Relaxed structures: TiNb

Films of TiNb with (110) faces were cut to different thicknesses. Each has the bulk's composition, and bare surfaces. The in-plane lattice was held at the bulk's, and all atoms relaxed.

TiNb (Pm-3m), relaxed in r2SCAN:
{"group": "Pm-3m", "cell": {"a": 3.26}, "sites": [["Nb", "1b", 0.5, 0.5, 0.5], ["Ti", "1a", 0, 0, 0]]}

The (110) surface of TiNb (Pm-3m), 4.6 Å film, relaxed in r2SCAN:
4
Lattice="3.2597 0 0 0 4.6099 0 0 0 15.28" pbc="T T F"
Nb 1.63 0 6.572
Ti 0 2.305 6.673
Ti 0 0 8.607
Nb 1.63 2.305 8.709

The (110) surface of TiNb (Pm-3m), 4.6 Å film, relaxed in PBEsol:
4
Lattice="3.2243 0 0 0 4.5599 0 0 0 15.28" pbc="T T F"
Nb 1.612 0 6.592
Ti 0 2.28 6.64
Ti 0 0 8.64
Nb 1.612 2.28 8.688

The (110) surface of TiNb (Pm-3m), 9.1 Å film, relaxed in r2SCAN:
8
Lattice="3.2597 0 0 0 4.6099 0 0 0 19.8401" pbc="T T F"
Ti 0 2.305 6.517
Nb 1.63 0 6.664
Nb 1.63 2.305 8.628
Ti 0 0 8.853
Ti 0 2.305 10.987
Nb 1.63 0 11.212
Nb 1.63 2.305 13.176
Ti 0 0 13.323

The (110) surface of TiNb (Pm-3m), 9.1 Å film, relaxed in PBEsol:
8
Lattice="3.2243 0 0 0 4.5599 0 0 0 19.8401" pbc="T T F"
Ti 0 2.28 6.544
Nb 1.612 0 6.681
Nb 1.612 2.28 8.66
Ti 0 0 8.85
Ti 0 2.28 10.99
Nb 1.612 0 11.18
Nb 1.612 2.28 13.159
Ti 0 0 13.296

The (110) surface of TiNb (Pm-3m), 13.7 Å film, relaxed in r2SCAN:
12
Lattice="3.2597 0 0 0 4.6099 0 0 0 24.4002" pbc="T T F"
Ti 0 2.305 6.499
Nb 1.63 0 6.57
Nb 1.63 2.305 8.616
Ti 0 0 8.757
Ti 0 2.305 10.92
Nb 1.63 0 11.137
Nb 1.63 2.305 13.263
Ti 0 0 13.481
Ti 0 2.305 15.643
Nb 1.63 0 15.784
Nb 1.63 2.305 17.83
Ti 0 0 17.901

The (110) surface of TiNb (Pm-3m), 13.7 Å film, relaxed in PBEsol:
12
Lattice="3.2243 0 0 0 4.5599 0 0 0 24.4002" pbc="T T F"
Nb 1.612 0 6.633
Ti 0 2.28 6.567
Nb 1.612 2.28 8.697
Ti 0 0 8.788
Ti 0 2.28 10.975
Nb 1.612 0 11.113
Nb 1.612 2.28 13.287
Ti 0 0 13.426
Ti 0 2.28 15.612
Nb 1.612 0 15.703
Ti 0 0 17.833
Nb 1.612 2.28 17.767

The (110) surface of TiNb (Pm-3m), 18.2 Å film, relaxed in r2SCAN:
16
Lattice="3.2597 0 0 0 4.6099 0 0 0 28.9602" pbc="T T F"
Nb 1.63 0 6.526
Ti 0 2.305 6.456
Nb 1.63 2.305 8.572
Ti 0 0 8.707
Ti 0 2.305 10.877
Nb 1.63 0 11.094
Nb 1.63 2.305 13.2
Ti 0 0 13.446
Ti 0 2.305 15.514
Nb 1.63 0 15.76
Nb 1.63 2.305 17.866
Ti 0 0 18.083
Ti 0 2.305 20.254
Nb 1.63 0 20.388
Nb 1.63 2.305 22.434
Ti 0 0 22.504

The (110) surface of TiNb (Pm-3m), 18.2 Å film, relaxed in PBEsol:
16
Lattice="3.2243 0 0 0 4.5599 0 0 0 28.9602" pbc="T T F"
Nb 1.612 0 6.61
Ti 0 2.28 6.574
Nb 1.612 2.28 8.713
Ti 0 0 8.757
Ti 0 2.28 10.991
Nb 1.612 0 11.097
Nb 1.612 2.28 13.289
Ti 0 0 13.411
Ti 0 2.28 15.55
Nb 1.612 0 15.672
Nb 1.612 2.28 17.863
Ti 0 0 17.969
Nb 1.612 0 20.247
Ti 0 2.28 20.203
Ti 0 0 22.386
Nb 1.612 2.28 22.35
